Relaxed structures from a DFT study of Er on C's site in C (Fd-3m)

They can include metastable forms and reference structures, such as a clean host or a free molecule. Learned potentials proposed many of the starting structures, and made any amorphous part.

A periodic cell (C127Er, net moment 1 μB), relaxed in HSE06:
128
Lattice="7.1195 -7.1195 0 7.1195 0 7.1195 0 -7.1195 7.1195" pbc="T T T"
C 4.856 -3.961 1.34
C 3.137 -2.243 1.323
C 1.527 -0.589 1.472
C 6.422 -5.453 1.666
C 7.6 -8.474 2.241
C 3.985 -4.885 2.233
C 2.225 -3.118 2.222
C 5.741 -6.633 2.289
C 6.688 -7.553 3.122
C 8.463 -5.782 3.124
C 3.107 -4.003 3.115
C 1.332 -2.241 3.128
C 4.891 -2.22 3.107
C 3.136 -0.435 3.129
C 4.857 -5.779 3.156
C 6.682 -3.959 3.158
C 7.57 -10.234 4.002
C 5.792 -8.452 4.003
C 9.345 -8.454 4.005
C 4.002 -6.673 4.009
C 7.571 -6.669 4.01
C 2.226 -4.896 3.999
C 5.779 -4.886 4.024
C 4.001 -3.115 4.002
C 6.681 -2.271 4.847
C 4.856 -0.453 4.848
C 6.683 -9.344 4.893
C 4.903 -7.564 4.893
C 8.459 -7.564 4.895
C 3.138 -5.795 4.874
C 6.678 -5.782 4.9
C 10.242 -5.787 4.894
C 1.333 -3.988 4.876
C 4.892 -4.01 4.898
C 8.463 -4.007 4.894
C 3.107 -2.227 4.89
C 7.603 -11.994 5.763
C 5.792 -10.235 5.786
C 9.346 -10.231 5.783
C 4.016 -8.455 5.782
C 7.568 -8.453 5.784
C 11.105 -8.465 5.772
C 2.267 -6.66 5.757
C 5.789 -6.675 5.785
C 9.346 -6.674 5.783
C 4.01 -4.896 5.784
C 7.569 -4.897 5.784
C 5.779 -3.137 5.773
C 6.421 -0.781 6.342
C 1.539 -5.635 6.527
C 6.688 -11.115 6.686
C 4.903 -9.344 6.674
C 8.46 -9.341 6.673
C 3.132 -7.567 6.671
C 6.68 -7.564 6.673
C 10.231 -7.568 6.67
C 4.902 -5.786 6.673
C 8.459 -5.785 6.673
C 12.011 -5.797 6.684
C 3.139 -3.985 6.682
C 6.678 -4.012 6.67
C 10.242 -4.007 6.674
C 4.856 -2.269 6.666
C 8.464 -2.238 6.669
C 9.388 -11.986 7.549
C 12.86 -8.522 7.521
Er 7.26 -13.782 7.55
C 5.739 -11.947 7.606
C 4.001 -10.227 7.565
C 7.571 -10.227 7.569
C 11.122 -10.241 7.56
C 2.264 -8.48 7.575
C 5.789 -8.452 7.563
C 9.346 -8.454 7.563
C 4.013 -6.675 7.562
C 7.568 -6.675 7.562
C 11.116 -6.675 7.563
C 5.79 -4.898 7.562
C 9.346 -4.896 7.562
C 7.571 -3.123 7.556
C 12.012 -7.554 8.441
C 6.688 -2.235 8.44
C 8.465 -11.112 8.455
C 6.678 -9.337 8.455
C 10.242 -9.343 8.451
C 4.902 -7.564 8.451
C 8.46 -7.564 8.452
C 3.132 -5.783 8.454
C 6.68 -5.786 8.452
C 10.231 -5.782 8.455
C 4.903 -4.006 8.451
C 8.459 -4.008 8.451
C 11.135 -12.014 9.342
C 9.354 -10.229 9.344
C 12.911 -10.235 9.339
C 4.009 -8.453 9.34
C 7.569 -8.453 9.341
C 11.132 -8.453 9.341
C 5.789 -6.675 9.339
C 9.346 -6.676 9.342
C 7.568 -4.897 9.34
C 9.383 -13.808 9.366
C 7.567 -11.944 9.413
C 5.779 -10.212 9.352
C 10.245 -11.124 10.233
C 8.463 -9.343 10.231
C 12.027 -9.342 10.23
C 6.678 -7.568 10.225
C 10.242 -7.563 10.23
C 4.903 -5.786 10.232
C 8.459 -5.786 10.229
C 6.683 -4.006 10.232
C 11.12 -13.796 11.114
C 9.354 -12.013 11.127
C 12.912 -12.018 11.123
C 7.571 -10.235 11.122
C 11.134 -10.235 11.122
C 5.779 -8.464 11.1
C 9.354 -8.456 11.117
C 7.571 -6.682 11.115
C 12.027 -11.128 12.015
C 10.245 -9.346 12.012
C 8.464 -7.568 12.001
C 6.689 -5.799 12.003
C 12.859 -13.839 12.834
C 7.567 -8.526 12.832
C 11.132 -12.016 12.904
C 9.354 -10.241 12.901

A periodic cell (C127Er, charge -1), relaxed in HSE06:
128
Lattice="7.1195 -7.1195 0 7.1195 0 7.1195 0 -7.1195 7.1195" pbc="T T T"
C 4.861 -3.97 1.327
C 3.144 -2.251 1.323
C 1.565 -0.651 1.537
C 6.424 -5.519 1.603
C 3.99 -4.89 2.228
C 2.227 -3.122 2.224
C 7.6 -8.49 2.257
C 5.737 -6.638 2.275
C 6.682 -7.557 3.119
C 4.861 -5.792 3.149
C 8.454 -5.787 3.118
C 3.112 -4.006 3.111
C 6.684 -3.97 3.148
C 1.329 -2.249 3.137
C 4.897 -2.222 3.109
C 3.144 -0.436 3.138
C 7.568 -10.234 4.002
C 5.788 -8.452 4.003
C 9.346 -8.456 4.01
C 4.003 -6.672 4.005
C 7.566 -6.673 4.007
C 2.228 -4.893 3.994
C 5.78 -4.89 4.016
C 4.004 -3.115 4.002
C 6.678 -9.345 4.893
C 4.899 -7.565 4.892
C 8.457 -7.564 4.896
C 3.146 -5.794 4.864
C 6.676 -5.783 4.897
C 10.237 -5.786 4.893
C 1.33 -3.979 4.866
C 4.898 -4.008 4.896
C 8.457 -4.006 4.893
C 6.684 -2.261 4.857
C 3.112 -2.224 4.893
C 4.861 -0.44 4.857
C 7.604 -11.977 5.745
C 2.272 -6.647 5.743
C 5.789 -10.235 5.786
C 9.347 -10.226 5.78
C 4.01 -8.454 5.784
C 7.565 -8.454 5.784
C 11.109 -8.46 5.777
C 5.787 -6.675 5.784
C 9.343 -6.675 5.784
C 4.015 -4.893 5.78
C 7.565 -4.896 5.784
C 5.78 -3.129 5.778
C 6.424 -0.717 6.407
C 1.58 -5.569 6.459
C 6.684 -11.119 6.681
C 4.899 -9.345 6.673
C 8.457 -9.341 6.673
C 3.128 -7.563 6.674
C 6.677 -7.565 6.673
C 10.231 -7.566 6.671
C 4.902 -5.785 6.672
C 8.456 -5.785 6.672
C 12.01 -5.794 6.681
C 3.147 -3.977 6.682
C 6.676 -4.01 6.671
C 10.237 -4.005 6.673
C 4.861 -2.261 6.679
C 8.454 -2.231 6.675
C 9.392 -11.974 7.536
C 12.855 -8.507 7.527
Er 7.467 -13.781 7.551
C 5.737 -11.964 7.601
C 4.002 -10.232 7.566
C 7.566 -10.23 7.565
C 11.122 -10.237 7.559
C 2.268 -8.492 7.588
C 5.787 -8.454 7.562
C 9.343 -8.454 7.563
C 4.012 -6.675 7.562
C 7.565 -6.675 7.562
C 11.118 -6.675 7.563
C 5.787 -4.896 7.562
C 9.343 -4.896 7.562
C 7.565 -3.12 7.56
C 8.454 -11.119 8.45
C 12.011 -7.558 8.445
C 6.682 -2.232 8.444
C 6.676 -9.34 8.454
C 10.237 -9.345 8.451
C 4.901 -7.565 8.452
C 8.456 -7.565 8.452
C 3.128 -5.786 8.45
C 6.677 -5.785 8.452
C 10.231 -5.784 8.454
C 4.899 -4.005 8.452
C 8.457 -4.008 8.452
C 11.13 -12.015 9.342
C 5.78 -10.221 9.347
C 9.345 -10.233 9.342
C 12.908 -10.235 9.34
C 4.013 -8.456 9.344
C 7.566 -8.454 9.341
C 11.125 -8.453 9.34
C 5.787 -6.675 9.341
C 9.343 -6.675 9.341
C 7.565 -4.896 9.341
C 9.388 -13.82 9.379
C 7.539 -11.965 9.393
C 10.237 -11.126 10.232
C 8.456 -9.345 10.232
C 12.02 -9.343 10.23
C 6.676 -7.567 10.228
C 10.237 -7.564 10.232
C 4.899 -5.786 10.233
C 8.457 -5.785 10.229
C 6.678 -4.005 10.232
C 11.121 -13.797 11.119
C 9.344 -12.015 11.124
C 12.908 -12.018 11.123
C 7.561 -10.235 11.122
C 11.127 -10.235 11.123
C 5.78 -8.46 11.108
C 9.344 -8.454 11.121
C 7.566 -6.677 11.117
C 12.02 -11.128 12.015
C 10.237 -9.344 12.013
C 8.454 -7.562 12.007
C 6.684 -5.794 12.006
C 12.856 -13.834 12.851
C 11.126 -12.017 12.904
C 9.345 -10.237 12.903
C 7.539 -8.506 12.852

A periodic cell (C127Er, charge +3, net moment 2 μB), relaxed in HSE06:
128
Lattice="7.1195 -7.1195 0 7.1195 0 7.1195 0 -7.1195 7.1195" pbc="T T T"
C 3.134 -2.245 1.339
C 4.853 -3.957 1.359
C 1.555 -0.628 1.513
C 6.46 -5.427 1.69
C 7.575 -8.472 2.24
C 3.983 -4.883 2.235
C 2.222 -3.121 2.223
C 5.755 -6.628 2.297
C 6.688 -7.548 3.134
C 8.462 -5.773 3.141
C 3.105 -4.002 3.116
C 1.342 -2.246 3.134
C 4.885 -2.219 3.107
C 3.134 -0.451 3.133
C 4.853 -5.759 3.16
C 6.66 -3.949 3.169
C 7.56 -10.235 4.003
C 5.789 -8.453 4.006
C 9.342 -8.455 4.009
C 4 -6.68 4.011
C 7.572 -6.666 4.019
C 2.222 -4.895 3.996
C 5.775 -4.883 4.032
C 3.997 -3.115 4.003
C 6.66 -2.28 4.838
C 4.854 -0.471 4.846
C 6.682 -9.341 4.896
C 4.902 -7.563 4.896
C 8.459 -7.562 4.901
C 3.134 -5.779 4.872
C 6.677 -5.781 4.905
C 10.245 -5.787 4.899
C 1.342 -3.984 4.871
C 4.885 -4.01 4.898
C 8.464 -4.01 4.897
C 3.105 -2.228 4.89
C 7.575 -11.997 5.765
C 5.789 -10.231 5.784
C 9.342 -10.228 5.782
C 4.014 -8.457 5.78
C 7.567 -8.451 5.786
C 11.103 -8.466 5.771
C 2.25 -6.688 5.763
C 5.788 -6.675 5.787
C 9.348 -6.673 5.786
C 4.007 -4.897 5.785
C 7.57 -4.898 5.786
C 5.775 -3.143 5.771
C 6.464 -0.801 6.318
C 1.555 -5.603 6.491
C 4.854 -2.272 6.647
C 6.688 -11.103 6.689
C 4.902 -9.341 6.674
C 8.459 -9.336 6.675
C 3.135 -7.565 6.672
C 6.68 -7.562 6.675
C 10.233 -7.567 6.67
C 4.901 -5.786 6.674
C 8.46 -5.787 6.674
C 12.016 -5.802 6.69
C 3.134 -3.985 6.666
C 6.677 -4.017 6.669
C 10.245 -4.012 6.675
C 8.463 -2.255 6.661
C 2.251 -8.475 7.549
C 12.876 -8.528 7.516
Er 7.195 -13.802 7.554
C 9.37 -11.995 7.574
C 5.755 -11.94 7.609
C 4 -10.226 7.558
C 7.572 -10.218 7.571
C 11.119 -10.243 7.566
C 5.788 -8.45 7.562
C 9.348 -8.451 7.563
C 4.014 -6.675 7.562
C 7.568 -6.675 7.562
C 11.118 -6.675 7.562
C 5.788 -4.899 7.562
C 9.348 -4.898 7.561
C 7.572 -3.132 7.554
C 10.246 -9.338 8.45
C 12.016 -7.547 8.435
C 6.68 -5.787 8.45
C 4.902 -4.008 8.45
C 8.46 -4.013 8.45
C 6.688 -2.247 8.436
C 8.463 -11.096 8.464
C 6.677 -9.333 8.456
C 4.901 -7.563 8.451
C 8.46 -7.563 8.45
C 3.134 -5.784 8.452
C 10.232 -5.782 8.455
C 11.134 -12.012 9.344
C 9.361 -10.222 9.346
C 12.908 -10.239 9.34
C 4.007 -8.452 9.339
C 7.57 -8.451 9.339
C 11.14 -8.453 9.341
C 5.788 -6.675 9.338
C 9.348 -6.676 9.339
C 7.567 -4.899 9.338
C 9.369 -13.782 9.36
C 7.589 -11.926 9.431
C 5.775 -10.205 9.354
C 10.247 -11.122 10.234
C 8.464 -9.34 10.227
C 12.029 -9.342 10.23
C 6.677 -7.568 10.22
C 10.245 -7.562 10.225
C 4.902 -5.787 10.228
C 8.46 -5.787 10.223
C 6.683 -4.009 10.228
C 11.119 -13.79 11.114
C 9.361 -12.01 11.134
C 12.908 -12.016 11.118
C 7.581 -10.234 11.122
C 11.136 -10.235 11.122
C 5.775 -8.467 11.093
C 9.361 -8.459 11.11
C 7.572 -6.684 11.105
C 12.029 -11.127 12.014
C 10.248 -9.347 12.009
C 8.463 -7.576 11.982
C 6.689 -5.801 11.99
C 12.877 -13.84 12.829
C 7.59 -8.543 12.814
C 11.14 -12.016 12.903
C 9.361 -10.247 12.897

A periodic cell (C127Er, charge +1, net moment 2 μB), relaxed in HSE06:
128
Lattice="7.1195 -7.1195 0 7.1195 0 7.1195 0 -7.1195 7.1195" pbc="T T T"
C 4.854 -3.946 1.342
C 3.126 -2.222 1.323
C 1.466 -0.548 1.447
C 6.43 -5.479 1.664
C 7.58 -8.456 2.238
C 3.986 -4.872 2.229
C 2.221 -3.099 2.218
C 5.747 -6.639 2.284
C 6.681 -7.546 3.125
C 8.459 -5.767 3.128
C 3.109 -3.983 3.106
C 1.329 -2.22 3.122
C 4.888 -2.203 3.105
C 3.126 -0.421 3.123
C 4.859 -5.764 3.151
C 6.675 -3.945 3.157
C 7.563 -10.212 3.994
C 5.787 -8.44 4.006
C 9.34 -8.436 4.001
C 4.004 -6.663 4.005
C 7.565 -6.656 4.01
C 2.23 -4.874 3.985
C 5.779 -4.872 4.021
C 4 -3.097 3.999
C 6.676 -2.255 4.848
C 4.855 -0.44 4.849
C 6.679 -9.328 4.894
C 4.9 -7.551 4.895
C 8.456 -7.548 4.895
C 3.149 -5.766 4.858
C 6.676 -5.768 4.899
C 10.238 -5.773 4.895
C 1.346 -3.954 4.856
C 4.895 -3.991 4.893
C 8.46 -3.993 4.895
C 3.109 -2.204 4.885
C 7.596 -11.954 5.737
C 2.274 -6.661 5.746
C 5.787 -10.219 5.785
C 9.349 -10.202 5.776
C 4.011 -8.442 5.782
C 7.565 -8.436 5.784
C 11.105 -8.447 5.774
C 5.787 -6.66 5.784
C 9.343 -6.659 5.783
C 4.019 -4.876 5.777
C 7.566 -4.883 5.784
C 5.779 -3.119 5.774
C 1.646 -5.513 6.416
C 6.434 -0.76 6.385
C 6.686 -11.093 6.688
C 4.899 -9.329 6.675
C 8.458 -9.321 6.672
C 3.13 -7.553 6.676
C 10.23 -7.552 6.67
C 6.677 -7.548 6.673
C 4.902 -5.77 6.672
C 8.456 -5.771 6.672
C 12.005 -5.783 6.685
C 3.15 -3.956 6.667
C 6.676 -3.997 6.67
C 10.239 -3.993 6.674
C 4.859 -2.249 6.667
C 8.459 -2.227 6.669
Er 7.331 -13.623 7.411
C 12.866 -8.503 7.54
C 9.394 -11.963 7.563
C 5.733 -11.939 7.61
C 3.996 -10.211 7.564
C 7.569 -10.207 7.568
C 11.123 -10.222 7.565
C 2.245 -8.461 7.574
C 5.786 -8.436 7.562
C 9.345 -8.437 7.563
C 4.012 -6.66 7.561
C 7.565 -6.66 7.562
C 11.116 -6.663 7.564
C 5.787 -4.883 7.562
C 9.343 -4.882 7.561
C 7.565 -3.109 7.558
C 12.014 -7.543 8.444
C 8.456 -3.993 8.449
C 6.681 -2.224 8.448
C 8.454 -11.094 8.456
C 6.675 -9.321 8.455
C 10.239 -9.327 8.451
C 4.898 -7.549 8.451
C 8.457 -7.549 8.451
C 3.13 -5.774 8.455
C 6.677 -5.771 8.45
C 10.23 -5.769 8.453
C 4.9 -3.993 8.453
C 11.13 -12 9.344
C 9.351 -10.215 9.346
C 12.906 -10.224 9.341
C 4.002 -8.436 9.338
C 7.567 -8.438 9.34
C 11.13 -8.441 9.342
C 5.786 -6.66 9.338
C 9.345 -6.661 9.339
C 7.565 -4.882 9.338
C 9.364 -13.792 9.361
C 7.56 -11.938 9.415
C 5.777 -10.198 9.351
C 10.24 -11.111 10.234
C 8.458 -9.328 10.23
C 12.022 -9.331 10.232
C 6.675 -7.553 10.223
C 10.239 -7.55 10.229
C 4.898 -5.773 10.231
C 8.458 -5.77 10.223
C 6.679 -3.993 10.23
C 11.115 -13.781 11.112
C 9.35 -11.999 11.129
C 12.907 -12.002 11.121
C 7.569 -10.221 11.122
C 11.13 -10.221 11.123
C 5.777 -8.449 11.101
C 9.351 -8.444 11.117
C 7.569 -6.666 11.109
C 12.022 -11.114 12.016
C 10.241 -9.333 12.013
C 8.454 -7.555 11.997
C 6.687 -5.786 11.995
C 12.854 -13.829 12.841
C 7.56 -8.514 12.84
C 11.129 -12.002 12.904
C 9.35 -10.227 12.901

A periodic cell (C127Er, charge +2, net moment 1 μB), relaxed in DD-RSH-CAM:
128
Lattice="7.1195 -7.1195 0 7.1195 0 7.1195 0 -7.1195 7.1195" pbc="T T T"
C 3.13 -2.242 1.327
C 4.851 -3.955 1.354
C 1.491 -0.561 1.443
C 6.458 -5.427 1.693
C 7.594 -8.471 2.237
C 3.983 -4.882 2.235
C 2.223 -3.118 2.222
C 5.763 -6.631 2.295
C 6.694 -7.555 3.13
C 8.47 -5.78 3.138
C 3.104 -4.001 3.115
C 1.334 -2.239 3.127
C 4.884 -2.218 3.106
C 3.129 -0.44 3.128
C 4.858 -5.762 3.157
C 6.664 -3.952 3.167
C 7.565 -10.234 4.001
C 5.792 -8.453 4.006
C 9.342 -8.454 4.005
C 4.003 -6.68 4.01
C 7.573 -6.668 4.017
C 2.224 -4.895 3.997
C 5.777 -4.884 4.032
C 3.997 -3.115 4.003
C 6.664 -2.279 4.84
C 4.852 -0.467 4.844
C 6.684 -9.343 4.896
C 4.904 -7.565 4.896
C 8.46 -7.564 4.899
C 3.136 -5.784 4.873
C 6.678 -5.784 4.904
C 10.244 -5.789 4.898
C 1.341 -3.984 4.871
C 4.886 -4.011 4.899
C 8.466 -4.011 4.898
C 3.105 -2.227 4.888
C 7.577 -11.994 5.763
C 5.788 -10.231 5.785
C 9.344 -10.229 5.783
C 4.015 -8.457 5.783
C 7.568 -8.452 5.786
C 11.103 -8.467 5.77
C 2.254 -6.69 5.768
C 5.789 -6.676 5.787
C 9.347 -6.675 5.785
C 4.008 -4.899 5.786
C 7.57 -4.899 5.786
C 5.776 -3.144 5.772
C 6.461 -0.805 6.318
C 1.568 -5.594 6.483
C 6.685 -11.104 6.692
C 4.902 -9.343 6.676
C 8.46 -9.338 6.675
C 3.132 -7.574 6.679
C 6.68 -7.564 6.675
C 10.232 -7.568 6.67
C 4.901 -5.788 6.675
C 8.46 -5.787 6.675
C 12.006 -5.797 6.686
C 3.137 -3.985 6.671
C 6.678 -4.016 6.671
C 10.245 -4.011 6.676
C 4.857 -2.27 6.65
C 8.472 -2.252 6.667
Er 7.178 -13.753 7.523
C 12.882 -8.528 7.519
C 9.374 -11.998 7.577
C 5.743 -11.936 7.613
C 3.999 -10.227 7.564
C 7.571 -10.22 7.572
C 11.123 -10.242 7.567
C 2.258 -8.482 7.573
C 5.788 -8.451 7.564
C 9.348 -8.453 7.564
C 4.013 -6.677 7.564
C 7.568 -6.676 7.563
C 11.116 -6.674 7.562
C 5.789 -4.9 7.563
C 9.347 -4.898 7.562
C 7.574 -3.13 7.556
C 12.02 -7.546 8.433
C 6.694 -2.243 8.442
C 8.463 -11.1 8.464
C 6.677 -9.334 8.457
C 10.247 -9.339 8.45
C 4.9 -7.565 8.453
C 8.46 -7.564 8.451
C 3.132 -5.791 8.46
C 6.68 -5.788 8.452
C 10.232 -5.782 8.456
C 4.904 -4.009 8.453
C 8.46 -4.012 8.452
C 11.134 -12.015 9.345
C 9.361 -10.225 9.347
C 12.911 -10.238 9.34
C 4.003 -8.452 9.339
C 7.57 -8.453 9.34
C 11.143 -8.453 9.34
C 5.788 -6.676 9.338
C 9.348 -6.677 9.34
C 7.568 -4.899 9.339
C 9.375 -13.806 9.366
C 7.591 -11.934 9.429
C 5.774 -10.206 9.355
C 10.248 -11.125 10.235
C 8.465 -9.342 10.229
C 12.031 -9.343 10.23
C 6.677 -7.57 10.221
C 10.247 -7.563 10.226
C 4.902 -5.789 10.231
C 8.46 -5.787 10.226
C 6.684 -4.009 10.231
C 11.119 -13.796 11.114
C 9.359 -12.013 11.133
C 12.908 -12.018 11.119
C 7.58 -10.236 11.124
C 11.137 -10.235 11.122
C 5.774 -8.468 11.094
C 9.361 -8.46 11.113
C 7.572 -6.685 11.107
C 12.028 -11.128 12.015
C 10.248 -9.348 12.012
C 8.463 -7.577 11.988
C 6.686 -5.804 11.992
C 12.865 -13.845 12.825
C 7.592 -8.542 12.822
C 11.134 -12.015 12.903
C 9.36 -10.247 12.9

A periodic cell (C127Er, charge +1), relaxed in DD-RSH-CAM:
128
Lattice="7.1195 -7.1195 0 7.1195 0 7.1195 0 -7.1195 7.1195" pbc="T T T"
C 4.852 -3.939 1.349
C 3.13 -2.222 1.32
C 1.495 -0.54 1.436
C 6.459 -5.408 1.687
C 7.598 -8.452 2.232
C 3.981 -4.865 2.232
C 2.222 -3.098 2.218
C 5.748 -6.609 2.298
C 6.691 -7.534 3.124
C 8.471 -5.763 3.129
C 3.101 -3.984 3.113
C 1.33 -2.221 3.123
C 4.884 -2.201 3.103
C 3.129 -0.418 3.122
C 4.853 -5.748 3.157
C 6.666 -3.936 3.161
C 7.569 -10.217 4
C 5.791 -8.434 4.002
C 9.341 -8.436 4
C 4 -6.656 4.008
C 7.572 -6.649 4.011
C 2.222 -4.88 3.999
C 5.774 -4.866 4.028
C 3.995 -3.098 4
C 6.666 -2.259 4.838
C 4.852 -0.448 4.841
C 6.684 -9.326 4.891
C 4.902 -7.546 4.891
C 8.459 -7.546 4.894
C 3.13 -5.777 4.876
C 6.678 -5.765 4.899
C 10.244 -5.771 4.893
C 1.33 -3.975 4.877
C 4.884 -3.995 4.896
C 8.466 -3.992 4.893
C 3.101 -2.211 4.886
C 7.598 -11.983 5.767
C 5.791 -10.215 5.784
C 9.342 -10.216 5.781
C 11.101 -8.451 5.767
C 4.014 -8.437 5.78
C 7.567 -8.434 5.782
C 5.788 -6.657 5.784
C 9.346 -6.657 5.78
C 2.257 -6.647 5.763
C 4.004 -4.881 5.784
C 7.569 -4.88 5.782
C 5.774 -3.126 5.768
C 6.459 -0.788 6.313
C 1.5 -5.654 6.562
C 6.69 -11.092 6.684
C 4.902 -9.325 6.671
C 8.459 -9.323 6.671
C 10.23 -7.551 6.666
C 3.129 -7.549 6.668
C 6.68 -7.546 6.671
C 4.899 -5.769 6.671
C 8.459 -5.769 6.67
C 12.007 -5.781 6.683
C 3.131 -3.973 6.679
C 6.678 -3.998 6.667
C 10.244 -3.992 6.673
C 4.852 -2.256 6.65
C 8.472 -2.229 6.665
C 9.379 -11.977 7.55
C 12.867 -8.517 7.511
Er 7.127 -13.775 7.553
C 5.746 -11.917 7.609
C 4 -10.209 7.561
C 7.572 -10.206 7.568
C 11.12 -10.225 7.558
C 2.258 -8.457 7.569
C 5.787 -8.433 7.56
C 9.346 -8.436 7.56
C 4.01 -6.657 7.559
C 7.567 -6.657 7.559
C 11.113 -6.658 7.559
C 5.788 -4.882 7.559
C 9.346 -4.879 7.559
C 7.572 -3.109 7.551
C 10.245 -9.323 8.446
C 4.899 -7.546 8.447
C 8.46 -7.546 8.448
C 12.009 -7.534 8.435
C 6.679 -5.769 8.448
C 4.902 -3.99 8.448
C 8.459 -3.992 8.448
C 6.69 -2.223 8.436
C 8.472 -11.086 8.454
C 6.678 -9.317 8.452
C 3.129 -5.765 8.451
C 10.23 -5.764 8.453
C 11.133 -11.998 9.339
C 9.359 -10.208 9.342
C 12.91 -10.22 9.335
C 4.003 -8.433 9.335
C 7.569 -8.435 9.337
C 11.134 -8.436 9.338
C 5.787 -6.658 9.335
C 9.346 -6.658 9.338
C 7.567 -4.881 9.337
C 9.375 -13.787 9.355
C 7.595 -11.916 9.419
C 5.774 -10.189 9.351
C 10.249 -11.106 10.23
C 8.466 -9.323 10.226
C 12.029 -9.325 10.226
C 6.678 -7.55 10.22
C 10.245 -7.544 10.226
C 4.902 -5.769 10.228
C 8.459 -5.769 10.225
C 6.684 -3.989 10.228
C 11.119 -13.778 11.11
C 9.359 -11.995 11.127
C 12.911 -12.001 11.118
C 7.578 -10.217 11.119
C 11.137 -10.217 11.119
C 5.774 -8.449 11.091
C 9.359 -8.439 11.111
C 7.572 -6.666 11.108
C 12.03 -11.11 12.012
C 10.249 -9.329 12.008
C 8.471 -7.552 11.99
C 6.691 -5.782 11.995
C 12.866 -13.827 12.819
C 7.595 -8.518 12.819
C 11.134 -11.998 12.9
C 9.359 -10.226 12.897

A periodic cell (C127Er, net moment 1 μB), relaxed in DD-RSH-CAM:
128
Lattice="7.1195 -7.1195 0 7.1195 0 7.1195 0 -7.1195 7.1195" pbc="T T T"
C 4.856 -3.961 1.339
C 3.137 -2.243 1.322
C 1.529 -0.589 1.473
C 6.42 -5.451 1.668
C 7.601 -8.474 2.241
C 3.985 -4.885 2.233
C 2.225 -3.118 2.222
C 5.741 -6.632 2.29
C 6.689 -7.553 3.122
C 8.463 -5.782 3.124
C 3.107 -4.003 3.114
C 1.332 -2.241 3.128
C 4.892 -2.22 3.107
C 3.136 -0.434 3.129
C 4.857 -5.779 3.156
C 6.682 -3.959 3.158
C 7.571 -10.235 4.002
C 5.792 -8.451 4.003
C 9.345 -8.454 4.005
C 4.002 -6.672 4.009
C 7.571 -6.669 4.01
C 2.226 -4.896 4
C 5.779 -4.886 4.024
C 4.001 -3.115 4.002
C 6.682 -2.271 4.847
C 4.856 -0.452 4.848
C 6.684 -9.344 4.893
C 4.903 -7.564 4.893
C 8.459 -7.564 4.895
C 3.139 -5.796 4.874
C 6.679 -5.782 4.9
C 10.242 -5.787 4.894
C 1.333 -3.989 4.876
C 4.893 -4.011 4.898
C 8.463 -4.007 4.894
C 3.107 -2.227 4.89
C 7.604 -11.994 5.763
C 5.792 -10.235 5.786
C 9.346 -10.231 5.783
C 4.015 -8.455 5.782
C 7.568 -8.453 5.784
C 11.105 -8.465 5.772
C 2.268 -6.66 5.757
C 5.79 -6.675 5.785
C 9.346 -6.674 5.783
C 4.01 -4.896 5.784
C 7.569 -4.897 5.784
C 5.779 -3.137 5.773
C 6.418 -0.783 6.34
C 1.541 -5.635 6.527
C 6.689 -11.115 6.686
C 4.903 -9.344 6.674
C 8.46 -9.341 6.673
C 3.132 -7.566 6.671
C 6.68 -7.564 6.673
C 10.231 -7.568 6.67
C 4.902 -5.786 6.673
C 8.459 -5.785 6.673
C 12.011 -5.797 6.684
C 3.14 -3.985 6.683
C 6.679 -4.013 6.67
C 10.242 -4.007 6.674
C 4.857 -2.27 6.667
C 8.464 -2.238 6.67
C 9.388 -11.986 7.548
C 12.859 -8.522 7.521
Er 7.258 -13.782 7.55
C 5.739 -11.947 7.606
C 4.001 -10.227 7.565
C 7.571 -10.226 7.569
C 11.122 -10.241 7.559
C 2.265 -8.48 7.576
C 5.789 -8.452 7.563
C 9.346 -8.454 7.563
C 4.013 -6.675 7.562
C 7.568 -6.675 7.562
C 11.116 -6.675 7.563
C 5.79 -4.898 7.562
C 9.346 -4.896 7.562
C 7.571 -3.123 7.556
C 12.012 -7.554 8.441
C 6.688 -2.235 8.44
C 8.464 -11.112 8.455
C 6.679 -9.337 8.455
C 10.242 -9.343 8.45
C 4.902 -7.564 8.451
C 8.46 -7.564 8.452
C 3.132 -5.783 8.453
C 6.68 -5.786 8.452
C 10.231 -5.782 8.455
C 4.903 -4.006 8.451
C 8.459 -4.008 8.451
C 11.135 -12.014 9.342
C 9.354 -10.229 9.344
C 12.911 -10.235 9.339
C 4.009 -8.453 9.34
C 7.569 -8.453 9.341
C 11.132 -8.454 9.341
C 5.789 -6.675 9.339
C 9.346 -6.676 9.342
C 7.568 -4.897 9.34
C 9.383 -13.809 9.366
C 7.567 -11.944 9.412
C 5.779 -10.212 9.352
C 10.245 -11.124 10.233
C 8.463 -9.343 10.231
C 12.027 -9.342 10.23
C 6.678 -7.568 10.225
C 10.242 -7.563 10.231
C 4.903 -5.786 10.232
C 8.46 -5.786 10.229
C 6.683 -4.006 10.232
C 11.12 -13.797 11.114
C 9.353 -12.013 11.127
C 12.912 -12.018 11.123
C 7.57 -10.235 11.122
C 11.134 -10.235 11.122
C 5.779 -8.464 11.1
C 9.353 -8.456 11.117
C 7.571 -6.682 11.114
C 12.027 -11.128 12.015
C 10.245 -9.345 12.012
C 8.464 -7.567 12.001
C 6.689 -5.799 12.003
C 12.858 -13.839 12.834
C 7.566 -8.525 12.833
C 11.132 -12.016 12.904
C 9.353 -10.24 12.901
